ZrGe2Hf3N8 (C2/m)

ZrGe2Hf3N8 was modelled from Ge3Si3N8 (R-3m; itself made from Si3N4 by substitution) by replacing 33.3% of the Ge by Zr in an ordered pattern, then replacing Si by Hf.

Structure relaxed by PBEsol in the program VASP. Also run on that structure: the hybrid PBEsol0 (VASP). Relaxed separately: the machine-learned potential SevenNet-0+D3(BJ).

Computing times, on virtual CPUs of a shared server
Method | k-points | One run
PBEsol (VASP) | 5×5×5 | not given
GLLB-SC (GPAW) | 5×5×5 | 7.1 min on 2 CPUs
PBEsol0 (VASP) | 3×3×3 | not given
SevenNet-0+D3(BJ) | n/a | under 1 s on 1 CPU
One run is the wall time to compute the 14-atom cell from scratch, at fixed geometry with those k-points, plus any analysis of its bands, orbitals and charges, which differs between methods.

A machine-learned potential finds that this structure, once disturbed, distorts and gains at least 52 meV per atom. The PBEsol0 k-mesh misses a band edge, which was reached by a step of 0.16 eV along the PBEsol bands.

The crystal is monoclinic (C2/m). Its primitive cell in extended XYZ format, in Å:
14
Lattice="3.0109 1.8195 5.1636 -3.0109 1.8195 5.1636 0 -3.6683 5.1738" pbc="T T T"
N 1.452 0.832 6.422
N 0 0.081 11.424
N 0 1.647 9.189
N 1.452 -0.861 9.079
N 0 -1.676 6.312
N -1.452 0.832 6.422
N -1.452 -0.861 9.079
N 0 -0.11 4.077
Hf 0 -0.015 7.751
Hf 0 -0.059 13.536
Hf 0 0.03 1.965
Zr 0 1.82 5.164
Ge 1.505 -0.924 5.169
Ge -1.505 -0.924 5.169

At 0 K, SevenNet-0+D3(BJ) finds no imaginary vibration at the zone centre.

Property | Method and value
Band gap (eV) | PBEsol gives 0.87, PBEsol0 gives 2.65
Formation energy (eV/atom) | PBEsol gives −1.050, SevenNet-0+D3(BJ) gives −1.119
Volume per atom (Å³) | PBEsol gives 12.20, SevenNet-0+D3(BJ) gives 12.21
Bulk modulus (GPa) | SevenNet-0+D3(BJ) gives 217
Harmonic-mean electron mass (m_e) | PBEsol gives 0.438
Harmonic-mean hole mass (m_e) | PBEsol gives 0.57

In PBEsol the gap is indirect; the valence edge is mainly N p.